Relaxed structures from a DFT study of Pb on W's site in WSe2 (P63/mmc)

They can include metastable forms and reference structures, such as a clean host or a free molecule. Learned potentials proposed many of the starting structures, and made any amorphous part.

A periodic cell (PbSe36W17), relaxed in r2SCAN+rVV10:
54
Lattice="9.9001 0 0 4.95 8.5737 0 0 0 13.1509" pbc="T T T"
Se 8.299 6.681 1.517
Se 1.828 0.801 1.568
Se 4.94 0.938 1.594
Se 8.095 0.854 1.603
Se 3.304 3.826 1.64
Se 6.611 3.811 1.632
Se 9.864 4.018 1.579
Se 4.95 6.715 1.64
Se 11.52 6.668 1.554
W 3.383 1.908 3.284
W 6.494 1.891 3.284
Pb 9.996 1.96 3.287
W 4.972 4.796 3.285
W 8.193 4.932 3.285
W 11.58 4.875 3.284
W 6.748 7.479 3.284
W 13.081 7.525 3.284
W 9.889 7.587 3.284
Se 3.304 3.825 4.928
Se 6.611 3.809 4.937
Se 4.951 6.714 4.93
Se 1.83 0.799 5.001
Se 4.94 0.937 4.974
Se 8.095 0.853 4.967
Se 9.865 4.018 4.992
Se 11.521 6.667 5.015
Se 8.299 6.682 5.051
Se 3.298 1.905 8.197
Se 6.597 1.903 8.196
Se 9.898 1.902 8.193
Se 4.947 4.761 8.194
Se 8.246 4.759 8.199
Se 11.548 4.76 8.196
Se 6.596 7.619 8.201
Se 9.899 7.623 8.202
Se 13.197 7.62 8.197
W 1.652 0.957 9.86
W 4.952 0.96 9.86
W 8.252 0.956 9.859
W 3.302 3.814 9.859
W 6.599 3.813 9.859
W 9.902 3.812 9.858
W 4.951 6.669 9.859
W 8.251 6.67 9.859
W 11.554 6.669 9.859
Se 3.297 1.906 11.524
Se 6.598 1.903 11.523
Se 9.897 1.903 11.526
Se 4.947 4.761 11.524
Se 8.246 4.759 11.518
Se 11.548 4.76 11.521
Se 6.596 7.619 11.519
Se 9.899 7.62 11.517
Se 13.197 7.62 11.521

A periodic cell (PbSe36W17, atomic moments summing to 1.7 μB), relaxed in r2SCAN+rVV10:
54
Lattice="9.9001 0 0 4.95 8.5737 0 0 0 13.1509" pbc="T T T"
Se 4.967 0.929 1.544
Se 11.536 6.704 1.548
Se 1.824 0.822 1.574
Se 8.11 0.87 1.6
Se 6.608 3.809 1.642
Se 9.875 4.039 1.571
Se 4.951 6.67 1.638
Se 8.288 6.697 1.555
Se 3.263 3.791 1.659
W 3.437 1.831 3.285
W 6.474 1.866 3.284
Pb 9.96 1.951 3.284
W 4.944 4.759 3.284
W 8.21 4.903 3.284
W 11.555 4.922 3.284
W 6.69 7.516 3.284
W 13.112 7.529 3.285
W 9.914 7.635 3.284
Se 3.262 3.791 4.91
Se 6.609 3.809 4.926
Se 4.952 6.669 4.932
Se 1.825 0.82 4.995
Se 4.968 0.928 5.025
Se 8.11 0.869 4.969
Se 9.876 4.038 4.998
Se 8.288 6.697 5.014
Se 11.536 6.702 5.021
Se 3.299 1.904 8.198
Se 6.599 1.904 8.198
Se 9.899 1.904 8.194
Se 4.947 4.76 8.194
Se 8.246 4.76 8.199
Se 11.549 4.761 8.197
Se 6.596 7.619 8.2
Se 9.899 7.621 8.202
Se 13.2 7.621 8.198
W 1.652 0.956 9.86
W 4.953 0.958 9.86
W 8.254 0.957 9.859
W 3.303 3.813 9.859
W 6.599 3.813 9.86
W 9.903 3.814 9.859
W 4.951 6.668 9.859
W 8.251 6.67 9.859
W 11.555 6.67 9.859
Se 3.298 1.904 11.522
Se 6.6 1.904 11.522
Se 9.899 1.905 11.525
Se 4.946 4.76 11.524
Se 8.246 4.761 11.518
Se 11.549 4.762 11.52
Se 6.596 7.619 11.52
Se 9.9 7.619 11.516
Se 13.199 7.62 11.521

A periodic cell (PbSe36W17, charge +2), relaxed in r2SCAN+rVV10:
54
Lattice="9.9001 0 0 4.95 8.5737 0 0 0 13.1509" pbc="T T T"
Se 4.976 0.929 1.545
Se 8.305 6.703 1.513
Se 11.539 6.709 1.539
Se 1.847 0.807 1.578
Se 8.114 0.868 1.591
Se 6.629 3.806 1.645
Se 9.878 4.065 1.58
Se 4.96 6.688 1.637
Se 3.268 3.792 1.664
W 3.46 1.829 3.288
W 6.481 1.858 3.291
Pb 9.965 1.952 3.287
W 4.966 4.775 3.288
W 11.574 4.948 3.288
W 8.187 4.955 3.29
W 6.725 7.471 3.285
W 13.107 7.53 3.284
W 9.918 7.634 3.288
Se 3.268 3.792 4.912
Se 6.628 3.806 4.933
Se 4.961 6.689 4.936
Se 1.847 0.807 4.995
Se 4.976 0.927 5.033
Se 8.115 0.869 4.984
Se 9.879 4.063 4.997
Se 11.542 6.708 5.035
Se 8.304 6.705 5.063
Se 3.311 1.912 8.202
Se 6.612 1.911 8.201
Se 9.912 1.911 8.197
Se 4.959 4.768 8.198
Se 8.259 4.767 8.203
Se 11.562 4.768 8.202
Se 6.608 7.627 8.206
Se 9.911 7.629 8.21
Se 13.213 7.628 8.203
W 1.665 0.965 9.863
W 4.967 0.968 9.861
W 8.267 0.964 9.862
W 3.316 3.821 9.862
W 6.612 3.822 9.861
W 9.916 3.82 9.86
W 4.965 6.675 9.863
W 8.261 6.677 9.862
W 11.571 6.678 9.862
Se 3.311 1.913 11.522
Se 6.612 1.912 11.521
Se 9.911 1.913 11.526
Se 4.959 4.768 11.525
Se 8.259 4.767 11.518
Se 11.562 4.769 11.521
Se 6.609 7.626 11.521
Se 9.912 7.627 11.514
Se 13.212 7.628 11.522

A periodic cell (PbSe36W17, charge -2), relaxed in r2SCAN+rVV10:
54
Lattice="9.9001 0 0 4.95 8.5737 0 0 0 13.1509" pbc="T T T"
Se 1.849 0.781 1.539
Se 4.979 0.924 1.548
Se 9.866 4.047 1.549
Se 8.296 6.687 1.601
Se 11.557 6.692 1.561
Se 8.179 0.897 1.657
Se 3.266 3.773 1.654
Se 6.614 3.806 1.655
Se 4.966 6.643 1.652
W 3.431 1.825 3.293
W 6.485 1.856 3.292
Pb 10.1 1.993 3.294
W 4.944 4.735 3.293
W 8.245 4.867 3.293
W 11.56 4.884 3.293
W 6.686 7.532 3.294
W 13.137 7.521 3.296
W 9.931 7.63 3.294
Se 8.18 0.893 4.932
Se 3.265 3.775 4.932
Se 6.615 3.805 4.929
Se 4.967 6.641 4.939
Se 1.854 0.777 5.047
Se 4.98 0.923 5.039
Se 9.866 4.042 5.037
Se 8.296 6.686 4.986
Se 11.557 6.69 5.026
Se 3.297 1.903 8.203
Se 6.598 1.901 8.201
Se 9.897 1.904 8.2
Se 4.946 4.76 8.197
Se 8.243 4.761 8.203
Se 11.546 4.76 8.202
Se 6.593 7.615 8.204
Se 9.895 7.62 8.205
Se 13.197 7.622 8.199
W 1.651 0.953 9.867
W 4.95 0.957 9.868
W 8.251 0.955 9.867
W 3.3 3.812 9.867
W 6.597 3.81 9.867
W 9.899 3.816 9.868
W 4.947 6.668 9.867
W 8.247 6.669 9.868
W 11.553 6.67 9.866
Se 3.295 1.903 11.533
Se 6.599 1.902 11.536
Se 9.897 1.904 11.535
Se 4.945 4.76 11.537
Se 8.241 4.761 11.531
Se 11.548 4.763 11.532
Se 6.593 7.618 11.532
Se 9.897 7.618 11.53
Se 13.196 7.622 11.534

A periodic cell (PbSe36W17, charge -2, atomic moments summing to 1.6 μB), relaxed in r2SCAN+rVV10:
54
Lattice="9.9001 0 0 4.95 8.5737 0 0 0 13.1509" pbc="T T T"
Se 1.836 0.811 1.52
Se 9.873 4.052 1.523
Se 4.945 0.941 1.571
Se 8.083 0.856 1.56
Se 3.285 3.805 1.642
Se 6.619 3.807 1.646
Se 4.953 6.681 1.646
Se 8.281 6.694 1.57
Se 11.535 6.682 1.58
W 3.388 1.873 3.285
W 6.488 1.869 3.283
Pb 9.991 1.96 3.285
W 4.952 4.763 3.285
W 8.239 4.894 3.284
W 11.563 4.854 3.285
W 6.696 7.541 3.286
W 13.12 7.543 3.287
W 9.896 7.629 3.285
Se 3.285 3.804 4.928
Se 6.62 3.806 4.921
Se 4.954 6.679 4.927
Se 4.947 0.939 4.998
Se 8.083 0.855 5.01
Se 9.873 4.048 5.047
Se 8.282 6.693 5
Se 11.534 6.679 4.991
Se 1.839 0.809 5.05
Se 3.298 1.905 8.195
Se 6.599 1.903 8.194
Se 9.898 1.905 8.191
Se 4.948 4.762 8.188
Se 8.246 4.761 8.196
Se 11.549 4.761 8.193
Se 6.594 7.617 8.195
Se 9.897 7.621 8.196
Se 13.199 7.621 8.192
W 1.652 0.955 9.858
W 4.951 0.958 9.86
W 8.253 0.956 9.859
W 3.304 3.813 9.859
W 6.598 3.813 9.858
W 9.902 3.814 9.859
W 4.95 6.667 9.86
W 8.249 6.67 9.859
W 11.555 6.67 9.858
Se 3.297 1.904 11.525
Se 6.6 1.903 11.526
Se 9.898 1.904 11.527
Se 4.949 4.76 11.53
Se 8.243 4.76 11.522
Se 11.55 4.762 11.523
Se 6.596 7.618 11.523
Se 9.899 7.618 11.522
Se 13.198 7.62 11.524

A periodic cell (PbSe36W17, charge -4), relaxed in r2SCAN+rVV10:
54
Lattice="9.9001 0 0 4.95 8.5737 0 0 0 13.1509" pbc="T T T"
Se 1.816 0.849 1.549
Se 8.014 0.814 1.466
Se 9.894 4.032 1.538
Se 4.948 0.931 1.563
Se 8.259 6.682 1.601
Se 11.53 6.694 1.577
Se 3.255 3.787 1.659
Se 6.603 3.804 1.657
Se 4.942 6.668 1.666
W 3.399 1.832 3.295
W 6.485 1.854 3.289
Pb 9.812 1.873 3.312
W 4.92 4.739 3.295
W 8.247 4.854 3.292
W 11.53 4.882 3.293
W 13.107 7.548 3.301
W 6.666 7.569 3.297
W 9.901 7.631 3.294
Se 3.254 3.787 4.93
Se 6.606 3.8 4.923
Se 4.944 6.663 4.934
Se 4.955 0.928 5.021
Se 8.261 6.681 4.987
Se 11.526 6.684 5.012
Se 1.835 0.837 5.054
Se 8.006 0.806 5.132
Se 9.894 4.033 5.057
Se 3.301 1.907 8.194
Se 6.602 1.905 8.193
Se 9.902 1.91 8.197
Se 4.952 4.766 8.184
Se 8.246 4.765 8.198
Se 11.552 4.76 8.192
Se 6.595 7.611 8.193
Se 9.904 7.626 8.2
Se 13.204 7.624 8.191
W 1.659 0.948 9.862
W 4.954 0.97 9.867
W 8.253 0.957 9.864
W 3.307 3.816 9.865
W 6.597 3.81 9.863
W 9.904 3.823 9.868
W 4.951 6.667 9.869
W 8.249 6.673 9.866
W 11.565 6.661 9.862
Se 3.298 1.905 11.537
Se 6.606 1.905 11.54
Se 9.905 1.904 11.532
Se 4.955 4.762 11.546
Se 8.239 4.765 11.534
Se 11.554 4.763 11.537
Se 6.598 7.62 11.537
Se 9.907 7.622 11.53
Se 13.2 7.623 11.534

A periodic cell (PbSe36W17, charge -3, atomic moments summing to 0.8 μB), relaxed in r2SCAN+rVV10:
54
Lattice="9.9001 0 0 4.95 8.5737 0 0 0 13.1509" pbc="T T T"
Se 8.035 0.824 1.504
Se 1.802 0.854 1.576
Se 4.955 0.927 1.557
Se 6.597 3.806 1.648
Se 9.894 4.019 1.562
Se 8.26 6.684 1.597
Se 11.529 6.698 1.571
Se 3.254 3.786 1.664
Se 4.943 6.659 1.653
W 3.413 1.827 3.294
W 6.474 1.866 3.291
Pb 9.815 1.879 3.299
W 4.924 4.741 3.294
W 8.226 4.856 3.291
W 11.534 4.895 3.293
W 13.113 7.531 3.298
W 6.657 7.55 3.297
W 9.903 7.633 3.294
Se 3.253 3.786 4.924
Se 6.6 3.805 4.933
Se 4.943 6.655 4.942
Se 1.81 0.848 5.018
Se 4.96 0.926 5.029
Se 9.894 4.015 5.025
Se 8.262 6.682 4.991
Se 11.527 6.693 5.018
Se 8.034 0.819 5.088
Se 3.302 1.905 8.198
Se 6.603 1.904 8.199
Se 9.902 1.908 8.198
Se 4.951 4.763 8.192
Se 8.248 4.763 8.2
Se 11.552 4.763 8.197
Se 6.597 7.617 8.198
Se 9.902 7.623 8.202
Se 13.203 7.623 8.196
W 1.657 0.953 9.865
W 4.954 0.962 9.868
W 8.255 0.957 9.866
W 3.306 3.814 9.867
W 6.6 3.813 9.866
W 9.905 3.819 9.868
W 4.953 6.668 9.868
W 8.251 6.671 9.867
W 11.559 6.669 9.865
Se 3.3 1.905 11.536
Se 6.604 1.905 11.538
Se 9.904 1.906 11.534
Se 4.951 4.762 11.542
Se 8.245 4.763 11.533
Se 11.553 4.764 11.534
Se 6.598 7.621 11.535
Se 9.903 7.621 11.531
Se 13.202 7.623 11.533

A periodic cell (PbSe36W17, charge -1, atomic moments summing to 0.9 μB), relaxed in r2SCAN+rVV10:
54
Lattice="9.9001 0 0 4.95 8.5737 0 0 0 13.1509" pbc="T T T"
Se 1.827 0.799 1.547
Se 4.949 0.936 1.569
Se 8.131 0.885 1.628
Se 3.28 3.805 1.64
Se 6.602 3.814 1.638
Se 9.853 4.034 1.556
Se 4.95 6.681 1.643
Se 8.288 6.689 1.56
Se 11.531 6.681 1.562
W 3.394 1.877 3.285
W 6.481 1.88 3.284
Pb 10.048 1.988 3.285
W 4.95 4.767 3.284
W 8.21 4.897 3.284
W 11.567 4.87 3.284
W 6.706 7.522 3.285
W 13.105 7.532 3.285
W 9.899 7.614 3.284
Se 8.131 0.883 4.942
Se 3.28 3.805 4.929
Se 6.603 3.813 4.93
Se 4.95 6.68 4.928
Se 1.829 0.797 5.023
Se 4.95 0.935 5
Se 9.853 4.032 5.014
Se 8.288 6.689 5.009
Se 11.531 6.68 5.007
Se 3.297 1.904 8.196
Se 6.598 1.902 8.195
Se 9.897 1.903 8.193
Se 4.946 4.761 8.192
Se 8.245 4.76 8.197
Se 11.547 4.76 8.196
Se 6.594 7.617 8.198
Se 9.897 7.621 8.199
Se 13.197 7.621 8.195
W 1.651 0.955 9.859
W 4.951 0.958 9.86
W 8.252 0.955 9.859
W 3.301 3.813 9.859
W 6.598 3.812 9.859
W 9.901 3.813 9.859
W 4.949 6.668 9.859
W 8.249 6.67 9.859
W 11.553 6.669 9.859
Se 3.296 1.904 11.524
Se 6.598 1.902 11.525
Se 9.897 1.903 11.526
Se 4.946 4.76 11.526
Se 8.243 4.76 11.52
Se 11.548 4.761 11.522
Se 6.595 7.618 11.521
Se 9.898 7.619 11.519
Se 13.197 7.621 11.523

A periodic cell (PbSe36W17, charge -1, atomic moments summing to 2.4 μB), relaxed in r2SCAN+rVV10:
54
Lattice="9.9001 0 0 4.95 8.5737 0 0 0 13.1509" pbc="T T T"
Se 1.845 0.824 1.538
Se 8.073 0.85 1.543
Se 9.888 4.053 1.538
Se 4.965 0.932 1.555
Se 6.616 3.808 1.647
Se 4.953 6.678 1.644
Se 8.282 6.694 1.568
Se 11.537 6.702 1.56
Se 3.264 3.792 1.659
W 3.42 1.833 3.285
W 6.487 1.865 3.284
Pb 9.928 1.929 3.286
W 4.945 4.759 3.285
W 8.229 4.889 3.285
W 11.547 4.906 3.284
W 6.689 7.538 3.284
W 13.116 7.542 3.286
W 9.914 7.637 3.285
Se 3.264 3.792 4.91
Se 6.616 3.807 4.921
Se 4.954 6.677 4.927
Se 1.847 0.822 5.032
Se 8.072 0.848 5.027
Se 4.967 0.93 5.014
Se 9.888 4.053 5.034
Se 8.283 6.693 5.002
Se 11.537 6.7 5.009
Se 3.3 1.905 8.197
Se 6.599 1.905 8.197
Se 9.899 1.905 8.192
Se 4.947 4.762 8.191
Se 8.246 4.761 8.197
Se 11.55 4.762 8.195
Se 6.596 7.618 8.198
Se 9.898 7.622 8.199
Se 13.201 7.621 8.196
W 1.653 0.956 9.859
W 4.953 0.958 9.86
W 8.255 0.957 9.859
W 3.305 3.814 9.859
W 6.599 3.814 9.859
W 9.903 3.814 9.859
W 4.952 6.667 9.859
W 8.251 6.671 9.859
W 11.555 6.671 9.858
Se 3.298 1.905 11.523
Se 6.601 1.905 11.523
Se 9.9 1.905 11.526
Se 4.948 4.761 11.527
Se 8.246 4.761 11.52
Se 11.551 4.762 11.521
Se 6.596 7.618 11.521
Se 9.9 7.619 11.519
Se 13.2 7.62 11.521

A periodic cell (PbSe36W17, charge +1, atomic moments summing to 0.8 μB), relaxed in r2SCAN+rVV10:
54
Lattice="9.9001 0 0 4.95 8.5737 0 0 0 13.1509" pbc="T T T"
Se 8.292 6.695 1.507
Se 1.83 0.801 1.572
Se 4.954 0.929 1.561
Se 8.108 0.866 1.598
Se 6.618 3.8 1.638
Se 9.86 4.048 1.573
Se 4.948 6.69 1.633
Se 11.527 6.692 1.557
Se 3.28 3.802 1.656
W 3.421 1.849 3.285
W 6.483 1.865 3.285
Pb 9.981 1.96 3.286
W 4.971 4.78 3.284
W 11.562 4.906 3.284
W 8.177 4.954 3.286
W 6.724 7.462 3.283
W 13.107 7.533 3.284
W 9.889 7.617 3.284
Se 3.28 3.802 4.913
Se 6.617 3.8 4.932
Se 4.949 6.689 4.935
Se 1.831 0.799 4.997
Se 4.955 0.928 5.008
Se 8.107 0.865 4.972
Se 9.861 4.048 4.997
Se 11.528 6.69 5.011
Se 8.291 6.696 5.061
Se 3.298 1.904 8.199
Se 6.598 1.903 8.199
Se 9.899 1.903 8.194
Se 4.946 4.76 8.196
Se 8.246 4.76 8.201
Se 11.549 4.76 8.198
Se 6.595 7.619 8.203
Se 9.899 7.622 8.204
Se 13.198 7.62 8.199
W 1.652 0.957 9.861
W 4.952 0.959 9.859
W 8.254 0.957 9.859
W 3.303 3.813 9.859
W 6.599 3.813 9.859
W 9.903 3.812 9.858
W 4.951 6.668 9.859
W 8.25 6.67 9.859
W 11.556 6.669 9.859
Se 3.297 1.905 11.521
Se 6.598 1.904 11.52
Se 9.898 1.905 11.524
Se 4.946 4.76 11.523
Se 8.246 4.759 11.516
Se 11.548 4.761 11.519
Se 6.595 7.619 11.518
Se 9.9 7.62 11.514
Se 13.198 7.62 11.519

A periodic cell (PbSe36W17, charge -2), relaxed in r2SCAN+rVV10:
54
Lattice="9.9001 0 0 4.95 8.5737 0 0 0 13.1509" pbc="T T T"
Se 1.784 0.842 1.608
Se 8.085 0.849 1.592
Se 4.959 0.926 1.55
Se 6.586 3.811 1.643
Se 9.879 4.012 1.588
Se 4.942 6.645 1.645
Se 8.266 6.685 1.595
Se 11.527 6.699 1.562
Se 3.247 3.781 1.669
W 3.421 1.82 3.296
W 6.46 1.876 3.294
Pb 9.875 1.926 3.304
W 4.921 4.741 3.296
W 8.208 4.86 3.294
W 11.533 4.907 3.295
W 6.653 7.53 3.298
W 13.113 7.511 3.297
W 9.907 7.633 3.295
Se 3.246 3.782 4.923
Se 6.588 3.81 4.944
Se 1.79 0.836 4.99
Se 8.082 0.843 5.004
Se 4.96 0.925 5.039
Se 9.879 4.012 5.005
Se 4.942 6.643 4.951
Se 8.267 6.684 4.995
Se 11.526 6.698 5.03
Se 3.301 1.904 8.198
Se 6.602 1.904 8.2
Se 9.901 1.906 8.197
Se 4.948 4.76 8.194
Se 8.248 4.761 8.2
Se 11.551 4.763 8.198
Se 6.598 7.618 8.199
Se 9.9 7.621 8.203
Se 13.201 7.621 8.198
W 1.655 0.954 9.863
W 4.954 0.958 9.865
W 8.255 0.956 9.864
W 3.304 3.813 9.865
W 6.601 3.813 9.865
W 9.904 3.817 9.865
W 4.953 6.668 9.864
W 8.251 6.671 9.865
W 11.556 6.671 9.865
Se 3.299 1.904 11.532
Se 6.602 1.904 11.532
Se 9.901 1.905 11.531
Se 4.948 4.761 11.535
Se 8.247 4.762 11.529
Se 11.551 4.763 11.53
Se 6.597 7.62 11.53
Se 9.9 7.62 11.527
Se 13.201 7.623 11.529

A periodic cell (PbSe76W37, atomic moments summing to 1.7 μB), relaxed in r2SCAN+rVV10:
114
Lattice="-11.5501 -8.5737 0 -13.2001 5.7158 0 -6.6001 0 -13.1509" pbc="T T T"
Se -18.154 -4.458 -11.568
Se -26.324 -1.961 -11.566
Se -10.003 -1.991 -11.553
Se -19.829 -1.786 -11.559
Se -16.493 -1.785 -11.563
Se -11.636 0.902 -11.565
Se -16.431 3.745 -11.558
Se -16.32 -7.769 -11.544
Se -24.717 -4.781 -11.529
Se -21.416 -4.789 -11.496
Se -14.906 -4.795 -11.493
Se -23.085 -1.916 -11.532
Se -13.24 -1.941 -11.53
Se -8.458 0.791 -11.548
Se -24.798 0.908 -11.538
Se -21.489 0.974 -11.533
Se -18.163 0.992 -11.527
Se -14.844 0.955 -11.542
Se -19.818 3.812 -11.504
W -14.703 -6.751 -9.863
Pb -18.17 -6.633 -9.863
W -26.37 -3.842 -9.863
W -23.081 -3.818 -9.863
W -13.23 -3.845 -9.863
W -19.838 -3.621 -9.863
W -16.486 -3.616 -9.863
W -8.383 -1.09 -9.863
W -24.742 -0.99 -9.864
W -11.604 -0.985 -9.863
W -21.466 -0.913 -9.863
W -18.159 -0.899 -9.863
W -14.858 -0.925 -9.863
W -10.06 1.831 -9.863
W -23.173 1.864 -9.863
W -19.83 1.916 -9.863
W -16.472 1.893 -9.863
W -13.209 1.884 -9.863
W -18.052 4.629 -9.863
Se -16.319 -7.769 -8.182
Se -21.416 -4.789 -8.23
Se -14.906 -4.795 -8.233
Se -11.598 -4.808 -8.189
Se -18.154 -4.458 -8.158
Se -26.323 -1.961 -8.16
Se -10.003 -1.991 -8.174
Se -23.085 -1.916 -8.195
Se -13.24 -1.941 -8.197
Se -19.829 -1.786 -8.167
Se -16.494 -1.785 -8.163
Se -8.458 0.791 -8.178
Se -11.635 0.902 -8.161
Se -21.489 0.974 -8.194
Se -18.164 0.992 -8.199
Se -14.844 0.955 -8.185
Se -16.431 3.745 -8.168
Se -19.818 3.812 -8.222
Se -13.167 3.792 -8.197
Se -18.147 -6.667 -4.965
Se -14.843 -6.669 -4.951
Se -19.802 -3.807 -4.954
Se -16.494 -3.808 -4.955
Se -18.15 -0.951 -4.951
Se -14.847 -0.951 -4.95
Se -11.55 -0.953 -4.951
Se -8.25 -0.957 -4.957
Se -4.947 -0.956 -4.955
Se -19.801 1.904 -4.952
Se -16.499 1.905 -4.95
Se -9.903 1.908 -4.956
Se -11.547 -6.668 -4.94
Se -23.1 -3.807 -4.948
Se -13.197 -3.812 -4.948
Se -9.902 -3.813 -4.947
Se -21.453 -0.952 -4.946
Se -13.2 1.908 -4.95
Se -14.847 4.765 -4.946
W -13.199 -7.621 -3.279
W -21.449 -4.763 -3.289
W -18.148 -4.762 -3.297
W -14.849 -4.763 -3.288
W -11.549 -4.762 -3.278
W -8.249 -4.763 -3.285
W -23.098 -1.905 -3.278
W -19.799 -1.905 -3.287
W -16.498 -1.905 -3.289
W -13.199 -1.905 -3.287
W -9.899 -1.905 -3.289
W -6.599 -1.906 -3.291
W -18.15 0.953 -3.287
W -14.849 0.954 -3.287
W -11.55 0.953 -3.289
W -8.249 0.953 -3.298
W -4.949 0.953 -3.295
W -16.499 3.81 -3.287
W -13.198 3.811 -3.284
Se -14.855 -6.668 -1.624
Se -11.549 -6.668 -1.61
Se -23.097 -3.815 -1.619
Se -19.796 -3.813 -1.628
Se -16.501 -3.811 -1.627
Se -13.203 -3.808 -1.62
Se -9.896 -3.806 -1.62
Se -6.599 -3.809 -1.623
Se -21.445 -0.951 -1.619
Se -18.148 -0.952 -1.625
Se -14.85 -0.952 -1.624
Se -11.548 -0.951 -1.625
Se -4.951 -0.951 -1.628
Se -8.247 -0.949 -1.63
Se -16.5 1.905 -1.624
Se -13.198 1.905 -1.622
Se -9.896 1.903 -1.629
Se -6.6 1.907 -1.635
Se -14.851 4.76 -1.619

A periodic cell (PbSe76W37, charge +2), relaxed in r2SCAN+rVV10:
114
Lattice="-11.5501 -8.5737 0 -13.2001 5.7158 0 -6.6001 0 -13.1509" pbc="T T T"
Se -18.134 -4.479 -11.55
Se -26.303 -1.957 -11.569
Se -10.009 -1.994 -11.564
Se -19.813 -1.787 -11.571
Se -16.487 -1.783 -11.568
Se -8.49 0.785 -11.552
Se -11.646 0.903 -11.574
Se -16.416 3.754 -11.574
Se -16.285 -7.75 -11.545
Se -24.705 -4.772 -11.526
Se -21.397 -4.793 -11.497
Se -14.884 -4.789 -11.501
Se -23.068 -1.913 -11.532
Se -13.236 -1.934 -11.529
Se -24.781 0.914 -11.537
Se -21.47 0.977 -11.532
Se -18.163 0.999 -11.525
Se -14.847 0.964 -11.536
Se -19.807 3.85 -11.496
Pb -18.175 -6.658 -9.864
W -14.669 -6.736 -9.864
W -26.368 -3.835 -9.863
W -23.061 -3.812 -9.862
W -13.221 -3.842 -9.863
W -19.823 -3.605 -9.863
W -16.464 -3.613 -9.863
W -8.418 -1.091 -9.862
W -24.726 -0.983 -9.863
W -11.599 -0.978 -9.862
W -21.443 -0.917 -9.863
W -18.153 -0.902 -9.863
W -14.859 -0.924 -9.863
W -10.087 1.827 -9.862
W -23.153 1.871 -9.863
W -19.821 1.932 -9.862
W -16.478 1.915 -9.863
W -13.202 1.89 -9.862
W -18.002 4.639 -9.862
Se -16.286 -7.749 -8.181
Se -21.397 -4.792 -8.227
Se -14.884 -4.79 -8.226
Se -11.581 -4.802 -8.189
Se -18.133 -4.479 -8.176
Se -26.304 -1.956 -8.157
Se -10.009 -1.994 -8.16
Se -23.068 -1.912 -8.193
Se -13.236 -1.935 -8.197
Se -19.813 -1.786 -8.154
Se -16.487 -1.784 -8.158
Se -8.49 0.786 -8.172
Se -21.471 0.977 -8.193
Se -18.162 0.998 -8.2
Se -14.847 0.963 -8.189
Se -16.415 3.753 -8.151
Se -13.156 3.803 -8.199
Se -19.807 3.85 -8.228
Se -11.647 0.902 -8.15
Se -18.148 -6.668 -4.966
Se -19.801 -3.806 -4.954
Se -16.493 -3.807 -4.955
Se -8.251 -0.958 -4.956
Se -4.948 -0.957 -4.954
Se -19.802 1.905 -4.951
Se -9.904 1.908 -4.955
Se -14.842 -6.669 -4.95
Se -11.547 -6.668 -4.937
Se -23.099 -3.806 -4.946
Se -13.196 -3.812 -4.946
Se -9.902 -3.814 -4.944
Se -21.453 -0.952 -4.944
Se -18.149 -0.95 -4.948
Se -14.847 -0.95 -4.948
Se -11.551 -0.953 -4.948
Se -16.5 1.905 -4.948
Se -13.201 1.909 -4.948
Se -14.847 4.765 -4.943
W -13.199 -7.621 -3.278
W -21.449 -4.763 -3.289
W -18.147 -4.763 -3.298
W -14.849 -4.763 -3.288
W -11.55 -4.763 -3.277
W -8.249 -4.762 -3.284
W -23.098 -1.906 -3.276
W -19.799 -1.904 -3.287
W -16.498 -1.905 -3.288
W -13.2 -1.905 -3.286
W -9.899 -1.905 -3.288
W -6.601 -1.906 -3.29
W -18.151 0.954 -3.287
W -14.849 0.954 -3.286
W -11.551 0.955 -3.288
W -8.249 0.953 -3.299
W -4.949 0.953 -3.296
W -16.5 3.81 -3.286
W -13.198 3.811 -3.283
Se -14.856 -6.668 -1.625
Se -11.549 -6.668 -1.609
Se -23.096 -3.815 -1.62
Se -19.794 -3.813 -1.631
Se -16.5 -3.812 -1.628
Se -13.203 -3.808 -1.62
Se -9.896 -3.805 -1.62
Se -6.6 -3.808 -1.623
Se -21.444 -0.951 -1.619
Se -18.147 -0.952 -1.626
Se -14.85 -0.951 -1.625
Se -11.549 -0.95 -1.627
Se -8.247 -0.947 -1.631
Se -4.952 -0.95 -1.63
Se -16.501 1.905 -1.624
Se -13.199 1.906 -1.622
Se -9.896 1.904 -1.631
Se -6.6 1.907 -1.638
Se -14.851 4.759 -1.62
